Relaxed structures: NiGe

Biaxial strain was applied to NiGe in the (010) plane. Positive strain is tensile. The atoms and the rest of the lattice relaxed, so that the only stress is the imposed one.

NiGe (Pnma), relaxed in AM05 (VASP):
{"group": "Pnma", "cell": {"a": 5.296, "b": 3.468, "c": 5.701}, "sites": [["Ge", "4c", 0.1879, 0.25, 0.4091], ["Ni", "4c", 0.008, 0.25, 0.8119]]}

NiGe (Pnma), relaxed in r2SCAN+SOC (our DFT code):
{"group": "Pnma", "cell": {"a": 5.284, "b": 3.464, "c": 5.811}, "sites": [["Ge", "4c", 0.1909, 0.25, 0.4134], ["Ni", "4c", 0.0051, 0.25, 0.8067]]}

NiGe (Pnma), -0.8% biaxial strain in the (010) plane, relaxed in r2SCAN (our DFT code):
{"group": "Pnma", "cell": {"a": 5.241, "b": 3.499, "c": 5.764}, "sites": [["Ge", "4c", 0.1902, 0.25, 0.411], ["Ni", "4c", 0.0059, 0.25, 0.8071]]}

NiGe (Pnma), -0.8% biaxial strain in the (010) plane, relaxed in PBEsol (our DFT code):
{"group": "Pnma", "cell": {"a": 5.248, "b": 3.5, "c": 5.677}, "sites": [["Ge", "4c", 0.1879, 0.25, 0.4075], ["Ni", "4c", 0.008, 0.25, 0.811]]}

NiGe (Pnma), -0.8% biaxial strain in the (010) plane, relaxed in AM05 (VASP):
{"group": "Pnma", "cell": {"a": 5.253, "b": 3.505, "c": 5.656}, "sites": [["Ge", "4c", 0.187, 0.25, 0.4063], ["Ni", "4c", 0.0088, 0.25, 0.8123]]}

NiGe (Pnma), -0.8% biaxial strain in the (010) plane, relaxed in r2SCAN+SOC (our DFT code):
{"group": "Pnma", "cell": {"a": 5.241, "b": 3.498, "c": 5.764}, "sites": [["Ge", "4c", 0.1901, 0.25, 0.411], ["Ni", "4c", 0.0059, 0.25, 0.8071]]}

NiGe (Pnma), -0.8% biaxial strain in the (010) plane, relaxed in HSE06 (our DFT code):
{"group": "Pnma", "cell": {"a": 5.313, "b": 3.444, "c": 5.712}, "sites": [["Ge", "4c", 0.189, 0.25, 0.4111], ["Ni", "4c", 0.0062, 0.25, 0.8105]]}

NiGe (Pnma), +0.8% biaxial strain in the (010) plane, relaxed in r2SCAN (our DFT code):
{"group": "Pnma", "cell": {"a": 5.325, "b": 3.427, "c": 5.857}, "sites": [["Ge", "4c", 0.1914, 0.25, 0.4158], ["Ni", "4c", 0.0044, 0.25, 0.8065]]}

NiGe (Pnma), +0.8% biaxial strain in the (010) plane, relaxed in PBEsol (our DFT code):
{"group": "Pnma", "cell": {"a": 5.333, "b": 3.422, "c": 5.769}, "sites": [["Ge", "4c", 0.1894, 0.25, 0.4128], ["Ni", "4c", 0.0065, 0.25, 0.8105]]}

NiGe (Pnma), +0.8% biaxial strain in the (010) plane, relaxed in AM05 (VASP):
{"group": "Pnma", "cell": {"a": 5.338, "b": 3.426, "c": 5.747}, "sites": [["Ge", "4c", 0.1886, 0.25, 0.4119], ["Ni", "4c", 0.0072, 0.25, 0.8117]]}

NiGe (Pnma), +0.8% biaxial strain in the (010) plane, relaxed in r2SCAN+SOC (our DFT code):
{"group": "Pnma", "cell": {"a": 5.326, "b": 3.428, "c": 5.857}, "sites": [["Ge", "4c", 0.1915, 0.25, 0.4157], ["Ni", "4c", 0.0044, 0.25, 0.8065]]}

NiGe (Pnma), +0.8% biaxial strain in the (010) plane, relaxed in HSE06 (our DFT code):
{"group": "Pnma", "cell": {"a": 5.399, "b": 3.383, "c": 5.804}, "sites": [["Ge", "4c", 0.1904, 0.25, 0.4155], ["Ni", "4c", 0.0046, 0.25, 0.8097]]}

NiGe (Pnma), +1.6% biaxial strain in the (010) plane, relaxed in r2SCAN (our DFT code):
{"group": "Pnma", "cell": {"a": 5.368, "b": 3.392, "c": 5.903}, "sites": [["Ge", "4c", 0.1919, 0.25, 0.418], ["Ni", "4c", 0.0037, 0.25, 0.8064]]}

NiGe (Pnma), +1.6% biaxial strain in the (010) plane, relaxed in PBEsol (our DFT code):
{"group": "Pnma", "cell": {"a": 5.375, "b": 3.384, "c": 5.815}, "sites": [["Ge", "4c", 0.19, 0.25, 0.4154], ["Ni", "4c", 0.0058, 0.25, 0.8104]]}

NiGe (Pnma), +1.6% biaxial strain in the (010) plane, relaxed in AM05 (VASP):
{"group": "Pnma", "cell": {"a": 5.38, "b": 3.387, "c": 5.793}, "sites": [["Ge", "4c", 0.1892, 0.25, 0.4145], ["Ni", "4c", 0.0065, 0.25, 0.8115]]}

NiGe (Pnma), +1.6% biaxial strain in the (010) plane, relaxed in r2SCAN+SOC (our DFT code):
{"group": "Pnma", "cell": {"a": 5.368, "b": 3.394, "c": 5.903}, "sites": [["Ge", "4c", 0.192, 0.25, 0.4179], ["Ni", "4c", 0.0037, 0.25, 0.8064]]}

NiGe (Pnma), +1.6% biaxial strain in the (010) plane, relaxed in HSE06 (our DFT code) (doubtful: the k-mesh, or the interpolation on it, may be too coarse):
{"group": "Pnma", "cell": {"a": 5.442, "b": 3.339, "c": 5.85}, "sites": [["Ge", "4c", 0.1912, 0.25, 0.418], ["Ni", "4c", 0.0038, 0.25, 0.8094]]}

NiGe (Pnma), +1.6% biaxial strain in the (010) plane, other dimensions held, relaxed in r2SCAN (our DFT code):
{"group": "Pnma", "cell": {"a": 5.368, "b": 3.465, "c": 5.903}, "sites": [["Ge", "4c", 0.1933, 0.25, 0.4155], ["Ni", "4c", 0.0033, 0.25, 0.8048]]}

NiGe (Pnma), +1.6% biaxial strain in the (010) plane, other dimensions held, relaxed in PBEsol (our DFT code):
{"group": "Pnma", "cell": {"a": 5.375, "b": 3.463, "c": 5.815}, "sites": [["Ge", "4c", 0.1911, 0.25, 0.4124], ["Ni", "4c", 0.0054, 0.25, 0.8091]]}

NiGe (Pnma), +1.6% biaxial strain in the (010) plane, other dimensions held, relaxed in AM05 (VASP):
{"group": "Pnma", "cell": {"a": 5.38, "b": 3.468, "c": 5.793}, "sites": [["Ge", "4c", 0.1902, 0.25, 0.4115], ["Ni", "4c", 0.0062, 0.25, 0.8103]]}

NiGe (Pnma), +1.6% biaxial strain in the (010) plane, other dimensions held, relaxed in r2SCAN+SOC (our DFT code):
{"group": "Pnma", "cell": {"a": 5.368, "b": 3.464, "c": 5.903}, "sites": [["Ge", "4c", 0.1933, 0.25, 0.4155], ["Ni", "4c", 0.0033, 0.25, 0.8049]]}

NiGe (Pnma), +1.6% biaxial strain in the (010) plane, other dimensions held, relaxed in HSE06 (our DFT code):
{"group": "Pnma", "cell": {"a": 5.442, "b": 3.417, "c": 5.85}, "sites": [["Ge", "4c", 0.1918, 0.25, 0.4153], ["Ni", "4c", 0.0035, 0.25, 0.8085]]}
